Relaxed structures: Ga3Al5P4As4

One point defect at a time was put into Ga3Al5P4As4: As-on-Ga antisite (next to 1 As and 3 P); As vacancy (next to 1 Al and 3 Ga); As vacancy (next to 4 Al). The perfect cell has 48 atoms. Its lattice was held, and the atoms relaxed.

Ga3Al5P4As4 (R3m), relaxed in r2SCAN:
{"group": "R3m", "cell": {"a": 3.94, "c": 77.19}, "sites": [["Al", "3a", 0, 0, 0.1267], ["Al", "3a", 0, 0, 0.5006], ["Al", "3a", 0, 0, 0.6245], ["Al", "3a", 0, 0, 0.7505], ["Al", "3a", 0, 0, 0.8745], ["As", "3a", 0, 0, 0.0948], ["As", "3a", 0, 0, 0.2189], ["As", "3a", 0, 0, 0.3426], ["As", "3a", 0, 0, 0.7187], ["Ga", "3a", 0, 0, 0.2506], ["Ga", "3a", 0, 0, 0.3743], ["Ga", "3a", 0, 0, 0.9983], ["P", "3a", 0, 0, 0.4698], ["P", "3a", 0, 0, 0.5938], ["P", "3a", 0, 0, 0.8438], ["P", "3a", 0, 0, 0.9676]]}

Ga3Al5P4As4 (R3m), relaxed in PBEsol:
{"group": "R3m", "cell": {"a": 3.935, "c": 77.077}, "sites": [["Al", "3a", 0, 0, 0.1267], ["Al", "3a", 0, 0, 0.5006], ["Al", "3a", 0, 0, 0.6245], ["Al", "3a", 0, 0, 0.7504], ["Al", "3a", 0, 0, 0.8745], ["As", "3a", 0, 0, 0.0949], ["As", "3a", 0, 0, 0.2189], ["As", "3a", 0, 0, 0.3425], ["As", "3a", 0, 0, 0.7186], ["Ga", "3a", 0, 0, 0.2507], ["Ga", "3a", 0, 0, 0.3742], ["Ga", "3a", 0, 0, 0.9982], ["P", "3a", 0, 0, 0.4698], ["P", "3a", 0, 0, 0.5938], ["P", "3a", 0, 0, 0.8438], ["P", "3a", 0, 0, 0.9675]]}

A neutral As-on-Ga antisite (next to 1 As and 3 P) in Ga3Al5P4As4 (R3m), 48-atom cell, relaxed in r2SCAN:
48
Lattice="-5.91 -3.4121 0 -5.91 3.4121 0 1.97 -1.1374 -25.73" pbc="T T T"
As -3.94 -2.275 -24.998
As -5.91 1.137 -24.998
As -1.97 1.137 -24.982
Ga -3.94 -2.275 -22.559
Ga -5.91 1.137 -22.559
Ga -1.97 1.137 -22.547
As -7.88 0.002 -21.708
As -3.942 -0.001 -21.708
As 0.002 -0.001 -21.708
Al -7.879 0.002 -19.261
Al -3.941 -0.002 -19.261
Al 0 0 -19.261
As -5.911 -1.138 -18.413
As -1.97 -1.137 -18.413
As -3.939 2.274 -18.419
Al -5.91 -1.137 -15.963
Al -1.97 -1.137 -15.963
Al -3.94 2.275 -15.971
P -3.94 -2.278 -15.214
P -5.907 1.139 -15.214
P -1.973 1.139 -15.214
Al -3.94 -2.28 -12.844
Al -5.906 1.14 -12.844
Al -1.975 1.14 -12.844
P -7.871 0.005 -12.089
P -3.94 -0.01 -12.089
P -0.009 0.005 -12.089
Al -7.858 0.013 -9.721
Al -3.94 -0.025 -9.721
Al -0.023 0.013 -9.722
As -3.941 2.275 -8.983
As -5.91 -1.137 -8.84
As -1.97 -1.137 -8.84
Ga -5.91 -1.137 -6.387
Ga -1.97 -1.138 -6.387
As -3.94 2.275 -6.383
P -3.94 -2.148 -5.575
P -6.019 1.074 -5.575
P -1.86 1.074 -5.574
Al -3.94 -2.261 -3.214
Al -5.922 1.13 -3.214
Al -1.957 1.13 -3.214
P -7.888 -0.005 -2.473
P -3.94 0.01 -2.473
P 0.009 -0.005 -2.473
Ga -7.885 -0.003 -0.106
Ga -3.94 0.006 -0.106
Ga 0.006 -0.003 -0.107

A neutral As-on-Ga antisite (next to 1 As and 3 P) in Ga3Al5P4As4 (R3m), 48-atom cell, relaxed in PBEsol:
48
Lattice="-5.9021 -3.4076 0 -5.9021 3.4076 0 1.9674 -1.1359 -25.6923" pbc="T T T"
As -3.935 -2.272 -24.967
As -5.902 1.136 -24.967
As -1.967 1.136 -24.951
Ga -3.935 -2.272 -22.531
Ga -5.902 1.136 -22.531
Ga -1.967 1.136 -22.518
As -7.869 0.003 -21.681
As -3.937 -0.002 -21.681
As 0.002 -0.001 -21.681
Al -7.868 0.002 -19.234
Al -3.936 -0.002 -19.234
Al 0 0 -19.234
As -5.903 -1.136 -18.381
As -1.967 -1.135 -18.381
As -3.934 2.271 -18.388
Al -5.902 -1.136 -15.931
Al -1.967 -1.136 -15.931
Al -3.935 2.272 -15.94
P -3.935 -2.275 -15.187
P -5.899 1.138 -15.187
P -1.97 1.138 -15.187
Al -3.935 -2.277 -12.82
Al -5.897 1.139 -12.82
Al -1.972 1.139 -12.82
P -7.861 0.005 -12.07
P -3.935 -0.009 -12.07
P -0.008 0.005 -12.07
Al -7.847 0.013 -9.706
Al -3.935 -0.026 -9.706
Al -0.023 0.013 -9.706
As -3.935 2.272 -8.953
As -5.903 -1.136 -8.821
As -1.968 -1.136 -8.821
Ga -5.902 -1.136 -6.374
Ga -1.967 -1.136 -6.374
As -3.935 2.272 -6.369
P -3.935 -2.154 -5.572
P -6.004 1.077 -5.572
P -1.865 1.077 -5.572
Al -3.935 -2.259 -3.214
Al -5.913 1.13 -3.214
Al -1.956 1.129 -3.214
P -7.877 -0.005 -2.475
P -3.934 0.009 -2.475
P 0.008 -0.005 -2.475
Ga -7.875 -0.003 -0.114
Ga -3.934 0.006 -0.114
Ga 0.006 -0.003 -0.114

A neutral As vacancy (next to 1 Al and 3 Ga) in Ga3Al5P4As4 (R3m), 48-atom cell, spin-polarized, relaxed in r2SCAN:
47
Lattice="-5.91 -3.4121 0 -5.91 3.4121 0 1.97 -1.1374 -25.73" pbc="T T T"
As -3.848 -2.319 -24.97
As -1.886 1.08 -24.97
As -5.757 1.049 -24.754
Ga -3.885 -2.216 -22.531
Ga -1.994 1.06 -22.531
Ga -5.45 0.872 -22.166
As 0.054 -0.055 -21.722
As -7.806 -0.019 -21.722
Al -4.157 0.125 -19.596
Al -6.024 -3.33 -19.3
Al -8.008 0.057 -19.3
As -2.173 -1.02 -18.597
As -6.005 -1.044 -18.487
As -4.068 2.31 -18.487
Al -2.09 -1.068 -16.09
Al -5.975 -1.075 -16.024
Al -4.027 2.3 -16.024
P -7.951 -2.227 -15.266
P -4.017 -2.237 -15.266
P -6.019 1.2 -15.275
Al -3.988 -2.246 -12.874
Al -5.973 1.174 -12.88
Al -2.019 1.164 -12.874
P -5.956 -3.383 -12.092
P -7.928 0.025 -12.092
P -3.992 0.03 -12.104
Al -7.895 0.008 -9.702
Al -3.955 0.009 -9.708
Al -0.015 0.008 -9.702
As -5.92 -1.131 -8.838
As -1.981 -1.131 -8.835
As -3.951 2.28 -8.838
Ga -5.885 -1.15 -6.369
Ga -1.944 -1.152 -6.362
Ga -3.916 2.26 -6.369
P -7.852 -2.289 -5.592
P -3.913 -2.292 -5.592
P -5.876 1.118 -5.582
Al -3.884 -2.305 -3.205
Al -5.841 1.098 -3.188
Al -1.915 1.104 -3.205
P -7.823 -0.029 -2.442
P -3.857 -0.048 -2.408
P 0.054 -0.035 -2.442
Ga -7.776 -0.01 -0.06
Ga -5.849 3.327 -0.06
Ga -3.793 -0.085 -0.006

A neutral As vacancy (next to 1 Al and 3 Ga) in Ga3Al5P4As4 (R3m), 48-atom cell, spin-polarized, relaxed in PBEsol:
47
Lattice="-5.9021 -3.4076 0 -5.9021 3.4076 0 1.9674 -1.1359 -25.6923" pbc="T T T"
As -3.934 -2.242 -24.835
As -5.875 1.12 -24.823
As -1.993 1.12 -24.835
Ga -3.93 -2.003 -22.355
Ga -2.198 0.998 -22.355
Ga -5.635 0.982 -22.337
As -7.862 0.002 -21.702
As 0.002 -0.008 -21.702
Al -3.943 0.005 -19.669
Al -7.873 0.002 -19.273
Al -0.004 0.002 -19.273
As -5.839 -1.096 -18.518
As -2.04 -1.094 -18.521
As -3.938 2.197 -18.518
Al -5.87 -1.116 -16.039
Al -2.002 -1.116 -16.041
Al -3.936 2.234 -16.039
P -7.85 -2.26 -15.261
P -3.936 -2.294 -15.261
P -5.924 1.148 -15.261
Al -7.863 -2.268 -12.868
Al -3.935 -2.279 -12.868
Al -5.909 1.14 -12.867
P -7.87 0 -12.081
P -3.935 0 -12.101
P 0 0.001 -12.081
Al -7.871 0 -9.691
Al -3.935 0 -9.704
Al -0.001 0.001 -9.691
As -5.901 -1.133 -8.818
As -1.969 -1.135 -8.818
As -3.936 2.269 -8.818
Ga -5.902 -1.133 -6.349
Ga -1.968 -1.136 -6.348
Ga -3.938 2.27 -6.349
P -7.87 -2.271 -5.579
P -3.936 -2.272 -5.579
P -5.904 1.137 -5.563
Al -3.936 -2.271 -3.191
Al -5.903 1.136 -3.167
Al -1.968 1.137 -3.191
P -5.903 -3.396 -2.412
P -7.88 -0.005 -2.412
P -3.925 -0.005 -2.412
Ga -7.866 0.005 -0.028
Ga -3.934 0 -0.027
Ga -5.905 3.402 -0.028

A neutral As vacancy (next to 4 Al) in Ga3Al5P4As4 (R3m), 48-atom cell, spin-polarized, relaxed in r2SCAN:
47
Lattice="-5.91 -3.4121 0 -5.91 3.4121 0 1.97 -1.1374 -25.73" pbc="T T T"
As -3.964 -2.244 -24.941
As -5.948 1.143 -24.941
As -1.994 1.151 -24.948
Ga -3.973 -2.236 -22.474
Ga -5.96 1.147 -22.474
Ga -2.031 1.173 -22.486
As -0.031 0.018 -21.66
As -7.956 0.009 -21.571
As -3.986 0.062 -21.571
Al 0.165 -0.095 -19.212
Al -8.162 -0.079 -19.075
Al -4.012 0.284 -19.075
As -5.963 -1.141 -18.446
As -1.993 -1.089 -18.446
Al -3.838 2.216 -16.207
Al -5.86 -1.173 -16.015
Al -1.915 -1.163 -16.015
P -3.884 -2.348 -15.319
P -5.818 1.125 -15.319
P -1.925 1.111 -15.265
Al -3.901 -2.325 -12.918
Al -5.847 1.129 -12.918
Al -1.948 1.125 -12.885
P -7.828 -0.01 -12.131
P -3.905 -0.039 -12.131
P 0.031 -0.018 -12.125
Al -7.853 -0.008 -9.738
Al -3.92 -0.02 -9.738
Al 0.022 -0.013 -9.734
As -5.891 -1.15 -8.867
As -1.95 -1.148 -8.867
As -3.916 2.261 -8.879
Ga -5.905 -1.14 -6.399
Ga -1.965 -1.141 -6.399
Ga -3.934 2.271 -6.405
P -3.938 -2.278 -5.624
P -5.906 1.137 -5.624
P -1.967 1.135 -5.625
Al -3.952 -2.271 -3.234
Al -5.92 1.146 -3.234
Al -1.979 1.143 -3.236
P -7.892 0.006 -2.472
P -3.951 0.007 -2.472
P -0.014 0.008 -2.457
Ga -7.905 0.014 -0.089
Ga -3.965 0.015 -0.089
Ga -0.03 0.017 -0.064

A neutral As vacancy (next to 4 Al) in Ga3Al5P4As4 (R3m), 48-atom cell, spin-polarized, relaxed in PBEsol:
47
Lattice="-5.9021 -3.4076 0 -5.9021 3.4076 0 1.9674 -1.1359 -25.6923" pbc="T T T"
As -3.96 -2.238 -24.895
As -5.944 1.141 -24.895
As -1.991 1.15 -24.9
Ga -3.969 -2.233 -22.429
Ga -5.953 1.146 -22.429
Ga -2.036 1.175 -22.438
As -0.033 0.019 -21.612
As -7.949 0.011 -21.516
As -3.984 0.064 -21.516
Al 0.199 -0.115 -19.162
Al -8.192 -0.092 -19.02
Al -4.017 0.325 -19.02
As -5.963 -1.144 -18.43
As -1.991 -1.079 -18.43
Al -3.83 2.211 -16.226
Al -5.849 -1.175 -15.998
Al -1.907 -1.162 -15.998
P -3.874 -2.354 -15.315
P -5.8 1.125 -15.315
P -1.926 1.112 -15.256
Al -3.893 -2.328 -12.915
Al -5.833 1.128 -12.915
Al -1.947 1.124 -12.877
P -7.812 -0.009 -12.126
P -3.898 -0.045 -12.126
P 0.031 -0.018 -12.121
Al -7.839 -0.007 -9.735
Al -3.913 -0.023 -9.735
Al 0.023 -0.013 -9.731
As -5.881 -1.149 -8.853
As -1.945 -1.147 -8.853
As -3.908 2.257 -8.869
Ga -5.896 -1.139 -6.387
Ga -1.962 -1.14 -6.387
Ga -3.928 2.268 -6.396
P -3.932 -2.276 -5.617
P -5.897 1.136 -5.617
P -1.963 1.133 -5.618
Al -3.948 -2.268 -3.227
Al -5.912 1.146 -3.227
Al -1.976 1.141 -3.23
P -7.881 0.006 -2.466
P -3.946 0.007 -2.466
P -0.015 0.009 -2.446
Ga -7.896 0.015 -0.087
Ga -3.961 0.016 -0.087
Ga -0.032 0.018 -0.056
